Relaxed structures: ZrWN2

Biaxial strain was applied to ZrWN2 in the (10-10) plane. Positive strain is tensile. The atoms and the rest of the lattice relaxed, so that the only stress is the imposed one.

ZrWN2 (P-6), relaxed in LAK (VASP):
{"group": "P-6", "cell": {"a": 5.31, "c": 5.923}, "sites": [["N", "3j", 0.0163, 0.411, 0], ["N", "3k", 0.0167, 0.3888, 0.5], ["W", "1b", 0, 0, 0.5], ["W", "2h", "1/3", "2/3", 0.2493], ["Zr", "1a", 0, 0, 0], ["Zr", "2i", "2/3", "1/3", 0.2504]]}

ZrWN2 (P-6), relaxed in AM05 (SIESTA):
{"group": "P-6", "cell": {"a": 5.241, "c": 5.825}, "sites": [["N", "3j", 0.0161, 0.4128, 0], ["N", "3k", 0.0171, 0.39, 0.5], ["W", "1b", 0, 0, 0.5], ["W", "2h", "1/3", "2/3", 0.2493], ["Zr", "1a", 0, 0, 0], ["Zr", "2i", "2/3", "1/3", 0.2507]]}

ZrWN2 (P-6), -0.5% biaxial strain in the (10-10) plane, relaxed in PBE (VASP):
{"group": "Pm", "cell": {"a": 5.264, "b": 5.85, "c": 5.298, "beta": 119.78}, "sites": [["N", "1a", 0.0165, 0, 0.4118], ["N", "1a", 0.3959, 0, 0.9839], ["N", "1a", 0.5889, 0, 0.6044], ["N", "1b", 0.017, 0.5, 0.3889], ["N", "1b", 0.3725, 0.5, 0.9833], ["N", "1b", 0.6113, 0.5, 0.6277], ["W", "1b", 0.9994, 0.5, 0.9998], ["W", "2c", 0.3333, 0.2494, 0.667], ["Zr", "1a", 0.9991, 0, 0.9999], ["Zr", "2c", 0.6664, 0.2505, 0.3331]]}

ZrWN2 (P-6), -0.5% biaxial strain in the (10-10) plane, relaxed in AM05 (SIESTA):
{"group": "Pm", "cell": {"a": 5.215, "b": 5.796, "c": 5.249, "beta": 119.78}, "sites": [["N", "1a", 0.0166, 0, 0.4128], ["N", "1a", 0.397, 0, 0.9838], ["N", "1a", 0.5879, 0, 0.6035], ["N", "1b", 0.0173, 0.5, 0.39], ["N", "1b", 0.3734, 0.5, 0.983], ["N", "1b", 0.6103, 0.5, 0.6269], ["W", "1b", 0.9993, 0.5, 0.9998], ["W", "2c", 0.3333, 0.2495, 0.667], ["Zr", "1a", 0.9991, 0, 0.9999], ["Zr", "2c", 0.6663, 0.2507, 0.3331]]}

ZrWN2 (P-6), -1% biaxial strain in the (10-10) plane, relaxed in PBE (VASP):
{"group": "Pm", "cell": {"a": 5.237, "b": 5.82, "c": 5.307, "beta": 119.56}, "sites": [["N", "1a", 0.017, 0, 0.4118], ["N", "1a", 0.3963, 0, 0.9839], ["N", "1a", 0.5895, 0, 0.6046], ["N", "1b", 0.0172, 0.5, 0.3889], ["N", "1b", 0.373, 0.5, 0.9833], ["N", "1b", 0.6115, 0.5, 0.6276], ["W", "1b", 0.9987, 0.5, 0.9995], ["W", "2c", 0.3333, 0.2495, 0.6674], ["Zr", "1a", 0.9982, 0, 0.9998], ["Zr", "2c", 0.666, 0.2506, 0.3328]]}

ZrWN2 (P-6), -1% biaxial strain in the (10-10) plane, relaxed in AM05 (SIESTA):
{"group": "Pm", "cell": {"a": 5.188, "b": 5.766, "c": 5.259, "beta": 119.56}, "sites": [["N", "1a", 0.017, 0, 0.4128], ["N", "1a", 0.3973, 0, 0.9838], ["N", "1a", 0.5885, 0, 0.6037], ["N", "1b", 0.0175, 0.5, 0.39], ["N", "1b", 0.3738, 0.5, 0.983], ["N", "1b", 0.6106, 0.5, 0.6269], ["W", "1b", 0.9987, 0.5, 0.9996], ["W", "2c", 0.3332, 0.2497, 0.6674], ["Zr", "1a", 0.9981, 0, 0.9999], ["Zr", "2c", 0.6659, 0.2507, 0.3328]]}

ZrWN2 (P-6), -1.5% biaxial strain in the (10-10) plane, relaxed in PBE (VASP):
{"group": "Pm", "cell": {"a": 5.211, "b": 5.791, "c": 5.317, "beta": 119.34}, "sites": [["N", "1a", 0.0175, 0, 0.4119], ["N", "1a", 0.3967, 0, 0.9838], ["N", "1a", 0.5901, 0, 0.6048], ["N", "1b", 0.0175, 0.5, 0.3889], ["N", "1b", 0.3734, 0.5, 0.9832], ["N", "1b", 0.6118, 0.5, 0.6275], ["W", "1b", 0.998, 0.5, 0.9993], ["W", "2c", 0.3332, 0.2496, 0.6678], ["Zr", "1a", 0.9972, 0, 0.9997], ["Zr", "2c", 0.6657, 0.2506, 0.3326]]}

ZrWN2 (P-6), -1.5% biaxial strain in the (10-10) plane, relaxed in LAK (VASP):
{"group": "Pm", "cell": {"a": 5.23, "b": 5.834, "c": 5.334, "beta": 119.35}, "sites": [["N", "1a", 0.0176, 0, 0.4115], ["N", "1a", 0.3959, 0, 0.9835], ["N", "1a", 0.5903, 0, 0.6055], ["N", "1b", 0.0173, 0.5, 0.389], ["N", "1b", 0.3736, 0.5, 0.9832], ["N", "1b", 0.6115, 0.5, 0.6273], ["W", "1b", 0.9983, 0.5, 0.9992], ["W", "2c", 0.3332, 0.2497, 0.6678], ["Zr", "1a", 0.9974, 0, 0.9997], ["Zr", "2c", 0.6658, 0.2505, 0.3327]]}

ZrWN2 (P-6), -1.5% biaxial strain in the (10-10) plane, relaxed in AM05 (SIESTA):
{"group": "Pm", "cell": {"a": 5.162, "b": 5.737, "c": 5.269, "beta": 119.33}, "sites": [["N", "1a", 0.0147, 0, 0.6039], ["N", "1a", 0.3953, 0, 0.4128], ["N", "1a", 0.5861, 0, 0.9838], ["N", "1b", 0.0159, 0.5, 0.6268], ["N", "1b", 0.372, 0.5, 0.3898], ["N", "1b", 0.6086, 0.5, 0.9829], ["W", "1b", 0.0014, 0.5, 0.9994], ["W", "2c", 0.3347, 0.2497, 0.6678], ["Zr", "1a", 0.0027, 0, 0.9998], ["Zr", "2c", 0.667, 0.2507, 0.3326]]}

ZrWN2 (P-6), -1.5% biaxial strain in the (10-10) plane, other dimensions held, relaxed in PBE (VASP):
{"group": "Pm", "cell": {"a": 5.211, "b": 5.791, "c": 5.27, "beta": 119.63}, "sites": [["N", "1a", 0.0149, 0, 0.6037], ["N", "1a", 0.3958, 0, 0.4123], ["N", "1a", 0.5872, 0, 0.9842], ["N", "1b", 0.0157, 0.5, 0.6264], ["N", "1b", 0.373, 0.5, 0.3897], ["N", "1b", 0.6096, 0.5, 0.9837], ["W", "1b", 0.0008, 0.5, 0.9996], ["W", "2c", 0.3341, 0.2497, 0.6673], ["Zr", "1a", 0.0015, 0, 0.9999], ["Zr", "2c", 0.6668, 0.2506, 0.3329]]}

ZrWN2 (P-6), -1.5% biaxial strain in the (10-10) plane, other dimensions held, relaxed in AM05 (SIESTA):
{"group": "Pm", "cell": {"a": 5.162, "b": 5.737, "c": 5.221, "beta": 119.63}, "sites": [["N", "1a", 0.0149, 0, 0.6028], ["N", "1a", 0.3967, 0, 0.4132], ["N", "1a", 0.5861, 0, 0.9842], ["N", "1b", 0.0159, 0.5, 0.6257], ["N", "1b", 0.3737, 0.5, 0.3907], ["N", "1b", 0.6085, 0.5, 0.9835], ["W", "1b", 0.0009, 0.5, 0.9997], ["W", "2c", 0.3341, 0.2499, 0.6673], ["Zr", "1a", 0.0015, 0, 0.9999], ["Zr", "2c", 0.6668, 0.2507, 0.3328]]}
